Relaxed structures: GaAl7N8

A uniaxial stress strained GaAl7N8 along [001]. Positive strain is tensile. The atoms and the rest of the lattice relaxed, so that the only stress is the imposed one.

GaAl7N8 (Pmm2), relaxed in r2SCAN+D4 (VASP):
{"group": "Pmm2", "cell": {"a": 3.093, "b": 6.185, "c": 8.741}, "sites": [["Al", "1c", 0.5, 0, 0.2499], ["Al", "1d", 0.5, 0.5, 0.2501], ["Al", "1d", 0.5, 0.5, 0.7501], ["Al", "2g", 0, 0.2512, 0.4979], ["Al", "2g", 0, 0.2518, 0.0021], ["Ga", "1c", 0.5, 0, 0.7498], ["N", "1a", 0, 0, 0.3748], ["N", "1a", 0, 0, 0.8826], ["N", "1b", 0, 0.5, 0.3733], ["N", "1b", 0, 0.5, 0.8753], ["N", "2h", 0.5, 0.2507, 0.126], ["N", "2h", 0.5, 0.2563, 0.6211]]}

GaAl7N8 (Pmm2), +0.5% uniaxial strain along [001], relaxed in PBEsol (VASP):
{"group": "Pmm2", "cell": {"a": 3.101, "b": 6.202, "c": 8.823}, "sites": [["Al", "1c", 0.5, 0, 0.25], ["Al", "1d", 0.5, 0.5, 0.2501], ["Al", "1d", 0.5, 0.5, 0.7501], ["Al", "2g", 0, 0.251, 0.4982], ["Al", "2g", 0, 0.2517, 0.0018], ["Ga", "1c", 0.5, 0, 0.7499], ["N", "1a", 0, 0, 0.3748], ["N", "1a", 0, 0, 0.8816], ["N", "1b", 0, 0.5, 0.3735], ["N", "1b", 0, 0.5, 0.8752], ["N", "2h", 0.5, 0.2506, 0.1258], ["N", "2h", 0.5, 0.2555, 0.6216]]}

GaAl7N8 (Pmm2), +0.5% uniaxial strain along [001], relaxed in r2SCAN+D4 (VASP):
{"group": "Pmm2", "cell": {"a": 3.087, "b": 6.174, "c": 8.788}, "sites": [["Al", "1c", 0.5, 0, 0.25], ["Al", "1d", 0.5, 0.5, 0.2501], ["Al", "1d", 0.5, 0.5, 0.7501], ["Al", "2g", 0, 0.2512, 0.4979], ["Al", "2g", 0, 0.2518, 0.0021], ["Ga", "1c", 0.5, 0, 0.7498], ["N", "1a", 0, 0, 0.3748], ["N", "1a", 0, 0, 0.8825], ["N", "1b", 0, 0.5, 0.3733], ["N", "1b", 0, 0.5, 0.8753], ["N", "2h", 0.5, 0.2507, 0.126], ["N", "2h", 0.5, 0.2563, 0.6211]]}

GaAl7N8 (Pmm2), +1% uniaxial strain along [001], relaxed in PBEsol (VASP):
{"group": "Pmm2", "cell": {"a": 3.096, "b": 6.191, "c": 8.867}, "sites": [["Al", "1c", 0.5, 0, 0.25], ["Al", "1d", 0.5, 0.5, 0.2501], ["Al", "1d", 0.5, 0.5, 0.7501], ["Al", "2g", 0, 0.251, 0.4982], ["Al", "2g", 0, 0.2517, 0.0018], ["Ga", "1c", 0.5, 0, 0.7499], ["N", "1a", 0, 0, 0.3748], ["N", "1a", 0, 0, 0.8815], ["N", "1b", 0, 0.5, 0.3736], ["N", "1b", 0, 0.5, 0.8752], ["N", "2h", 0.5, 0.2506, 0.1258], ["N", "2h", 0.5, 0.2555, 0.6216]]}

GaAl7N8 (Pmm2), +1% uniaxial strain along [001], relaxed in r2SCAN+D4 (VASP):
{"group": "Pmm2", "cell": {"a": 3.082, "b": 6.163, "c": 8.832}, "sites": [["Al", "1c", 0.5, 0, 0.25], ["Al", "1d", 0.5, 0.5, 0.2501], ["Al", "1d", 0.5, 0.5, 0.7501], ["Al", "2g", 0, 0.2512, 0.498], ["Al", "2g", 0, 0.2518, 0.002], ["Ga", "1c", 0.5, 0, 0.7498], ["N", "1a", 0, 0, 0.3748], ["N", "1a", 0, 0, 0.8825], ["N", "1b", 0, 0.5, 0.3733], ["N", "1b", 0, 0.5, 0.8753], ["N", "2h", 0.5, 0.2507, 0.126], ["N", "2h", 0.5, 0.2563, 0.6211]]}

GaAl7N8 (Pmm2), +1.5% uniaxial strain along [001], relaxed in PBEsol (VASP):
{"group": "Pmm2", "cell": {"a": 3.091, "b": 6.181, "c": 8.911}, "sites": [["Al", "1c", 0.5, 0, 0.25], ["Al", "1d", 0.5, 0.5, 0.2501], ["Al", "1d", 0.5, 0.5, 0.7501], ["Al", "2g", 0, 0.251, 0.4983], ["Al", "2g", 0, 0.2517, 0.0018], ["Ga", "1c", 0.5, 0, 0.7499], ["N", "1a", 0, 0, 0.3748], ["N", "1a", 0, 0, 0.8815], ["N", "1b", 0, 0.5, 0.3736], ["N", "1b", 0, 0.5, 0.8752], ["N", "2h", 0.5, 0.2506, 0.1258], ["N", "2h", 0.5, 0.2555, 0.6216]]}

GaAl7N8 (Pmm2), +1.5% uniaxial strain along [001], relaxed in r2SCAN+D4 (VASP):
{"group": "Pmm2", "cell": {"a": 3.076, "b": 6.153, "c": 8.875}, "sites": [["Al", "1c", 0.5, 0, 0.25], ["Al", "1d", 0.5, 0.5, 0.2501], ["Al", "1d", 0.5, 0.5, 0.7501], ["Al", "2g", 0, 0.2512, 0.498], ["Al", "2g", 0, 0.2518, 0.002], ["Ga", "1c", 0.5, 0, 0.7498], ["N", "1a", 0, 0, 0.3748], ["N", "1a", 0, 0, 0.8824], ["N", "1b", 0, 0.5, 0.3733], ["N", "1b", 0, 0.5, 0.8752], ["N", "2h", 0.5, 0.2507, 0.126], ["N", "2h", 0.5, 0.2563, 0.6212]]}

GaAl7N8 (Pmm2), +1.5% uniaxial strain along [001], other dimensions held, relaxed in PBEsol (VASP):
{"group": "Pmm2", "cell": {"a": 3.107, "b": 6.213, "c": 8.911}, "sites": [["Al", "1c", 0.5, 0, 0.25], ["Al", "1d", 0.5, 0.5, 0.25], ["Al", "1d", 0.5, 0.5, 0.7501], ["Al", "2g", 0, 0.251, 0.4982], ["Al", "2g", 0, 0.2516, 0.0018], ["Ga", "1c", 0.5, 0, 0.7499], ["N", "1a", 0, 0, 0.3748], ["N", "1a", 0, 0, 0.8815], ["N", "1b", 0, 0.5, 0.3736], ["N", "1b", 0, 0.5, 0.8752], ["N", "2h", 0.5, 0.2506, 0.1258], ["N", "2h", 0.5, 0.2555, 0.6216]]}

GaAl7N8 (Pmm2), +1.5% uniaxial strain along [001], other dimensions held, relaxed in r2SCAN+D4 (VASP):
{"group": "Pmm2", "cell": {"a": 3.092, "b": 6.186, "c": 8.875}, "sites": [["Al", "1c", 0.5, 0, 0.25], ["Al", "1d", 0.5, 0.5, 0.25], ["Al", "1d", 0.5, 0.5, 0.7501], ["Al", "2g", 0, 0.2513, 0.498], ["Al", "2g", 0, 0.2518, 0.002], ["Ga", "1c", 0.5, 0, 0.7498], ["N", "1a", 0, 0, 0.3748], ["N", "1a", 0, 0, 0.8824], ["N", "1b", 0, 0.5, 0.3733], ["N", "1b", 0, 0.5, 0.8753], ["N", "2h", 0.5, 0.2507, 0.126], ["N", "2h", 0.5, 0.2563, 0.6212]]}
